Computed properties of Pb3Hg2S2Te3 (Cm)

Pb3Hg2S2Te3 was derived from Pb3Zn2S2Te3 (Cm; itself made from PbTe by substitution) by replacing Zn by Hg.

We optimised the atoms and lattice with plane-wave PBEsol in VASP, keeping the symmetry. For comparison we relaxed it with the machine-learned potential PET-OMAD-S.

Computing times, on virtual CPUs of a shared Intel Xeon server
Method | k-points | One run
PBEsol (VASP) | 7×7×7 | not given
TM (VASP) | 7×7×7 | not given
r2SCAN (GPAW) | 7×7×7 | 31 min on 8 CPUs
PET-OMAD-S | n/a | under 1 s on 1 CPU
One run is the wall time to compute the 10-atom cell from scratch, at fixed geometry with those k-points, plus any analysis of its bands, orbitals and charges, which differs between methods.

An atom moved by 1.0 Å as the cell relaxed, so its bonds may not be those that it was built with. The formation energy's elemental references include the S8 molecule.

The crystal is monoclinic, Cm (No. 8), with a = 15.022 Å, b = 4.314 Å, c = 10.331 Å, β = 121.5°. Its sites are S 2a (0.0190, 0, 0.0040), 2a (0.3859, 0, 0.6163); Hg 2a (0.9869, 0, 0.4986), 2a (0.5801, 0, 0.8867); Te 2a (0.8216, 0, 0.2034), 2a (0.6024, 0, 0.4029), 2a (0.1604, 0, 0.7876); Pb 2a (0.2057, 0, 0.3054), 2a (0.8191, 0, 0.7136), 2a (0.4189, 0, 0.0815).

Method | Formation energy (eV/atom) | Volume per atom (Å³)
PBEsol | −0.245 | 28.56
PET-OMAD-S | −0.256 | 28.04

It has no band gap in PBEsol.

At 0 K, PET-OMAD-S finds it unstable, with imaginary vibration at the zone centre (down to 40i cm⁻¹).